Trigonal Ba3FeSb2O6 from first principles

The starting structure is a calculated one from the Alexandria database (agm004664835).

How was it computed?
VASP relaxed the cell in r2SCAN, with PBE PAW potentials (O, Fe, Sb, Ba_sv_GW), a 520 eV cutoff, Gaussian smearing of 0.1 eV. That geometry also served for the hybrid HSE06 (VASP) and PBEsol+SOC (VASP). A copy was also relaxed with PBEsol (Quantum ESPRESSO).

Computing times, on virtual CPUs of a shared AMD EPYC server
Method | k-points | One run
r2SCAN (VASP) | 7×7×5 | not given
r2SCAN (GPAW) | 7×7×5 | 19 min on 8 CPUs
PBEsol (Quantum ESPRESSO) | 7×7×5 | not given
PBEsol+SOC (VASP) | 7×7×5 | not given
SCAN (VASP) | 7×7×5 | not given
rMS-RPBEl (VASP) | 7×7×5 | not given
HSE06 (VASP) | 4×4×3 | not given
HSE03 (VASP) | 4×4×3 | not given
One run is the wall time to compute the 12-atom cell from scratch, at fixed geometry with those k-points, plus any analysis of its bands, orbitals and charges, which differs between methods.

The density of states is a broadened average over interpolated bands, and can be 20% or more from the value at the Fermi level itself. The spins were started parallel, and another order may lie lower.

Where are the atoms?
Trigonal, P-3m1 (No. 164), with a = 5.835 Å, c = 6.950 Å
O 6i (0.3408, 0.1704, 0.323)
Fe 1b (0, 0, 1/2)
Sb 2d (2/3, 1/3, 0.149)
Ba 1a (0, 0, 0), 2d (1/3, 2/3, 0.355)

What does the calculation predict?
Property | Method and value
Formation energy (eV/atom) | r2SCAN gives −2.085, PBEsol gives −1.877
Spin moment per atom (μB) | r2SCAN gives 0.35, HSE06 gives 0.29, PBEsol gives 0.35, PBEsol+SOC gives 0.34
Volume per atom (Å³) | r2SCAN gives 17.08, PBEsol gives 16.68
Density of states within 0.4 eV of E_F (states/eV per atom) | r2SCAN gives 0.31, PBEsol gives 0.44, PBEsol+SOC gives 0.45

It has no band gap in r2SCAN, and the states at the Fermi level are mainly Fe d. The machine-learned potential CHGNet 0.3.0 disagrees on the volume per atom, giving 18.97 Å³. PBEsol+DMFT in the program w2dynamics has no result, as it moved more charge than its fixed density allows.

What is known of its stability?
At 0 K, the machine-learned potential CHGNet 0.3.0 finds it unstable, with imaginary vibration at the zone centre (down to 33i cm⁻¹).